Relaxed structures: BiNbO4

The amount of Sr in BiNbO4 was varied, by putting it in place of one Bi atom (6-fold site) in cells of 48 and 24 atoms. In each cell the atoms and the lattice relaxed.

BiNbO4 (P-1), relaxed in r2SCAN+rVV10:
{"group": "P-1", "cell": {"a": 5.528, "b": 7.611, "c": 7.9, "alpha": 102.35, "beta": 90.21, "gamma": 92.88}, "sites": [["Bi", "2i", 0.2171, 0.1701, 0.8773], ["Bi", "2i", 0.264, 0.1225, 0.3757], ["Nb", "2i", 0.2552, 0.677, 0.8214], ["Nb", "2i", 0.2769, 0.6547, 0.3208], ["O", "2i", 0.0388, 0.8444, 0.3566], ["O", "2i", 0.0582, 0.8957, 0.8251], ["O", "2i", 0.0643, 0.4504, 0.2839], ["O", "2i", 0.1994, 0.67, 0.0506], ["O", "2i", 0.3466, 0.6804, 0.5547], ["O", "2i", 0.4191, 0.4477, 0.7726], ["O", "2i", 0.4594, 0.1675, 0.1357], ["O", "2i", 0.4922, 0.1038, 0.6767]]}

Sr substituting for Bi (6-fold site) in BiNbO4 (P-1), 12.5% Sr, relaxed in r2SCAN:
48
Lattice="5.5475 7.4015 -0.0157 5.5152 -1.9252 -7.7045 -5.5326 -1.413 -7.8057" pbc="T T T"
Sr 1.196 -1.817 -14.709
O 5.754 3.409 -14.122
O 2.35 0.361 -13.792
O -0.302 -1.546 -12.671
Bi 4.143 3.847 -12.643
O 1.876 2.538 -12.082
O 3.625 -0.1 -11.179
Bi 1.454 -1.462 -10.714
O 5.737 3.903 -10.531
Nb 1.521 2.753 -10.288
O 2.764 4.535 -10.255
Nb 7.077 2.469 -10.206
O 8.3 4.263 -10.155
O 0.359 1.307 -10.008
O 5.909 1.036 -9.896
O 3.212 2.07 -9.506
O -0.331 -1.145 -9.216
Nb -1.384 0.589 -9.202
Nb 4.104 0.366 -9.118
O -2.969 -0.406 -8.936
O 2.522 -0.658 -8.798
Bi 4.339 4.321 -8.742
O 1.048 3.333 -8.178
O 6.578 3.058 -8.116
O 4.468 0.738 -7.355
O -1.062 0.913 -7.402
Bi 1.188 -0.216 -6.766
O 8.511 4.499 -6.695
O 2.98 4.772 -6.714
Nb 1.369 3.745 -6.4
O 5.852 5.21 -6.416
Nb 6.939 3.456 -6.348
O 2.313 1.984 -6.059
O 5.194 2.743 -5.555
O -0.287 2.896 -5.553
O 2.727 -0.47 -5.274
Nb 3.995 1.326 -5.251
Nb -1.539 1.533 -5.268
O -2.723 -0.187 -5.16
O -0.136 0.114 -5.013
Bi 4.071 5.491 -4.89
O 1.948 4.187 -4.302
O 3.56 1.627 -3.474
Bi 1.457 0.258 -2.907
O 5.71 5.596 -2.747
O 3.241 3.746 -1.691
O -0.31 0.543 -1.369
Bi 4.371 5.989 -0.947

Sr substituting for Bi (6-fold site) in BiNbO4 (P-1), 12.5% Sr, relaxed in PBEsol:
48
Lattice="5.5184 7.3863 -0.0555 5.494 -1.8854 -7.6143 -5.4984 -1.3718 -7.708" pbc="T T T"
Sr 1.176 -1.767 -14.538
O 5.729 3.462 -13.988
O 2.332 0.411 -13.679
O -0.287 -1.459 -12.495
Bi 4.105 3.906 -12.474
O 1.919 2.573 -11.979
O 3.569 -0.017 -11.049
Bi 1.466 -1.41 -10.631
O 5.723 3.93 -10.481
Nb 1.535 2.785 -10.171
O 2.783 4.557 -10.189
Nb 7.058 2.508 -10.101
O 8.286 4.283 -10.096
O 0.376 1.332 -9.935
O 5.894 1.062 -9.823
O 3.219 2.132 -9.374
O -0.302 -1.082 -9.086
Nb -1.37 0.624 -9.111
Nb 4.103 0.4 -9.03
O -2.936 -0.364 -8.812
O 2.527 -0.613 -8.672
Bi 4.347 4.35 -8.632
O 6.514 3.091 -8.074
O 1.017 3.355 -8.127
O 4.47 0.787 -7.258
O -1.017 0.968 -7.299
Bi 1.167 -0.176 -6.731
O 8.468 4.514 -6.675
O 2.972 4.778 -6.691
O 5.814 5.217 -6.374
Nb 6.902 3.481 -6.289
Nb 1.365 3.772 -6.332
O 2.286 1.99 -6.032
O 5.16 2.792 -5.486
O -0.288 2.936 -5.472
O 2.701 -0.424 -5.191
Nb 3.972 1.356 -5.217
Nb -1.538 1.565 -5.234
O -2.737 -0.149 -5.093
O -0.151 0.148 -4.917
Bi 4.059 5.516 -4.82
O 1.969 4.176 -4.297
O 3.52 1.665 -3.431
Bi 1.46 0.259 -2.926
O 5.695 5.582 -2.792
O 3.239 3.767 -1.656
O -0.301 0.559 -1.362
Bi 4.367 5.972 -0.944

Sr substituting for Bi (6-fold site) in BiNbO4 (P-1), 12.5% Sr, relaxed in r2SCAN+rVV10:
48
Lattice="5.532 7.3603 -0.0124 5.4988 -1.9171 -7.644 -5.5181 -1.4078 -7.7456" pbc="T T T"
Sr 1.186 -1.808 -14.598
O 5.728 3.394 -14.018
O 2.334 0.348 -13.696
O -0.301 -1.535 -12.552
Bi 4.117 3.814 -12.511
O 1.889 2.515 -12.001
O 3.594 -0.099 -11.08
Bi 1.447 -1.453 -10.658
O 5.726 3.872 -10.472
Nb 1.518 2.73 -10.2
O 2.771 4.505 -10.193
Nb 7.058 2.45 -10.12
O 8.287 4.235 -10.084
O 0.367 1.274 -9.948
O 5.901 1.003 -9.829
O 3.212 2.061 -9.424
O -0.325 -1.147 -9.127
Nb -1.382 0.566 -9.135
Nb 4.096 0.347 -9.047
O -2.955 -0.425 -8.853
O 2.513 -0.665 -8.697
Bi 4.323 4.281 -8.646
O 6.548 3.029 -8.067
O 1.038 3.302 -8.124
O 4.464 0.746 -7.282
O -1.039 0.917 -7.329
Bi 1.182 -0.201 -6.738
O 8.482 4.485 -6.662
O 2.968 4.762 -6.68
O 5.83 5.187 -6.379
Nb 6.916 3.446 -6.295
Nb 1.366 3.741 -6.341
O 2.291 1.961 -6.023
O 5.166 2.755 -5.5
O -0.294 2.903 -5.484
O 2.708 -0.468 -5.222
Nb 3.981 1.321 -5.218
Nb -1.535 1.527 -5.234
O -2.732 -0.189 -5.105
O -0.141 0.112 -4.954
Bi 4.064 5.456 -4.823
O 1.964 4.151 -4.282
O 3.538 1.63 -3.438
Bi 1.447 0.256 -2.909
O 5.7 5.564 -2.745
O 3.242 3.732 -1.663
O -0.311 0.531 -1.349
Bi 4.356 5.935 -0.916

Sr substituting for Bi (6-fold site) in BiNbO4 (P-1), 12.5% Sr, relaxed in HSE06:
48
Lattice="5.534 7.3941 -0.0238 5.5037 -1.9164 -7.7321 -5.5178 -1.4042 -7.8319" pbc="T T T"
Sr 1.199 -1.809 -14.754
O 5.746 3.404 -14.177
O 2.361 0.381 -13.832
O -0.304 -1.536 -12.747
Bi 4.144 3.853 -12.731
O 1.849 2.552 -12.112
O 3.641 -0.106 -11.233
Bi 1.44 -1.443 -10.697
O 5.718 3.914 -10.541
Nb 1.515 2.77 -10.336
O 2.742 4.545 -10.282
Nb 7.062 2.485 -10.248
O 8.258 4.275 -10.167
O 0.354 1.336 -10.041
O 5.885 1.075 -9.919
O 3.203 2.076 -9.565
O -0.333 -1.133 -9.277
Nb 4.095 0.395 -9.153
Nb -1.373 0.617 -9.239
O -2.957 -0.378 -8.973
O 2.496 -0.613 -8.847
Bi 4.329 4.326 -8.815
O 1.064 3.332 -8.194
O 6.575 3.067 -8.124
O -1.029 0.907 -7.46
O 4.447 0.742 -7.408
Bi 1.19 -0.213 -6.756
O 8.481 4.493 -6.696
O 2.969 4.735 -6.708
Nb 6.927 3.447 -6.375
Nb 1.36 3.722 -6.434
O 5.837 5.217 -6.436
O 2.304 1.972 -6.073
O 5.185 2.723 -5.589
O -0.286 2.878 -5.595
O 2.739 -0.47 -5.319
Nb 3.989 1.322 -5.265
Nb -1.534 1.529 -5.277
O -2.67 -0.185 -5.231
O -0.106 0.13 -5.047
Bi 4.058 5.48 -4.955
O 1.925 4.192 -4.295
O 3.568 1.612 -3.502
Bi 1.452 0.265 -2.884
O 5.697 5.6 -2.729
O 3.225 3.732 -1.714
O -0.321 0.556 -1.382
Bi 4.36 5.996 -0.975

Sr substituting for Bi (6-fold site) in BiNbO4 (P-1), 25% Sr, spin-polarized, relaxed in r2SCAN:
24
Lattice="5.5704 -0.2564 0.0245 0.0286 7.7577 -0.0243 -0.0242 1.7299 7.5926" pbc="T T T"
O 4.31 2.133 0.446
Sr 1.226 1.607 0.709
O 3.006 6.702 1.006
Nb 1.452 5.629 1.383
O 0.256 7.14 1.365
O 2.442 3.847 1.613
O 5.333 4.311 1.979
Nb 4.018 3.084 2.371
O 2.695 1.353 2.729
O 5.339 1.549 2.879
Bi 4.176 7.389 2.935
O 1.889 5.88 3.43
O 3.773 3.512 4.162
Bi 1.412 1.724 4.567
O 0.243 7.625 4.802
O 2.833 7.903 5.18
Nb 1.577 6.13 5.253
O 0.369 4.758 5.66
O 3.219 5.45 6.019
O 5.218 1.963 6.197
Nb 4.109 3.68 6.158
O 2.497 2.675 6.309
Bi 4.396 7.805 6.79
O 1.111 6.924 7.175

Sr substituting for Bi (6-fold site) in BiNbO4 (P-1), 25% Sr, spin-polarized, relaxed in PBEsol:
24
Lattice="5.4934 -0.2339 0.0286 0.0558 7.6696 -0.1144 -0.0164 1.622 7.622" pbc="T T T"
O 4.415 2.32 0.4
Sr 1.213 1.496 0.743
O 2.965 6.498 0.91
O 0.24 7.009 1.235
Nb 1.407 5.432 1.322
O 2.363 3.706 1.584
O 5.244 4.332 2.167
Nb 3.978 2.992 2.423
O 2.709 1.258 2.659
Bi 4.14 7.225 2.837
O 5.263 1.533 2.859
O 1.938 5.844 3.332
O 3.533 3.391 4.193
Bi 1.474 1.81 4.596
O 0.231 7.478 4.764
O 2.796 7.802 5.131
Nb 1.569 6.034 5.151
O 0.403 4.584 5.411
O 3.234 5.435 5.996
O 5.224 1.935 6.236
Nb 4.11 3.655 6.198
O 2.575 2.607 6.45
Bi 4.396 7.68 6.696
O 0.973 6.635 7.143

Sr substituting for Bi (6-fold site) in BiNbO4 (P-1), 25% Sr, spin-polarized, relaxed in r2SCAN+rVV10:
24
Lattice="5.5487 -0.2538 0.0269 0.0295 7.7027 -0.0211 -0.0203 1.7207 7.5696" pbc="T T T"
O 4.305 2.123 0.456
Sr 1.224 1.609 0.707
O 2.996 6.668 0.994
Nb 1.446 5.599 1.382
O 0.255 7.109 1.354
O 2.415 3.811 1.601
O 5.296 4.313 1.992
Nb 3.995 3.065 2.371
O 2.685 1.336 2.717
O 5.321 1.553 2.888
Bi 4.16 7.326 2.939
O 1.907 5.841 3.409
O 3.724 3.495 4.16
Bi 1.408 1.73 4.555
O 0.247 7.563 4.779
Nb 1.58 6.087 5.235
O 2.832 7.852 5.16
O 0.386 4.698 5.624
O 3.227 5.427 6.015
Nb 4.1 3.646 6.147
O 5.21 1.941 6.176
O 2.495 2.643 6.312
Bi 4.38 7.731 6.783
O 1.101 6.868 7.149

Sr substituting for Bi (6-fold site) in BiNbO4 (P-1), 25% Sr, spin-polarized, relaxed in HSE06:
24
Lattice="5.5619 -0.2657 0.0213 0.0166 7.779 -0.0272 -0.0311 1.7317 7.561" pbc="T T T"
O 4.274 2.114 0.429
Sr 1.218 1.597 0.702
O 2.987 6.719 1.012
Nb 1.448 5.641 1.378
O 0.242 7.134 1.363
O 2.466 3.877 1.612
O 5.346 4.269 1.941
Nb 4.017 3.083 2.347
O 2.683 1.369 2.735
O 5.332 1.53 2.86
Bi 4.164 7.418 2.915
O 1.847 5.895 3.43
O 3.804 3.515 4.128
Bi 1.411 1.693 4.54
O 0.232 7.66 4.791
Nb 1.561 6.144 5.243
O 2.808 7.911 5.168
O 0.329 4.81 5.661
O 3.177 5.432 5.98
Nb 4.089 3.681 6.119
O 5.18 1.968 6.162
O 2.458 2.691 6.236
Bi 4.379 7.838 6.755
O 1.115 6.95 7.153
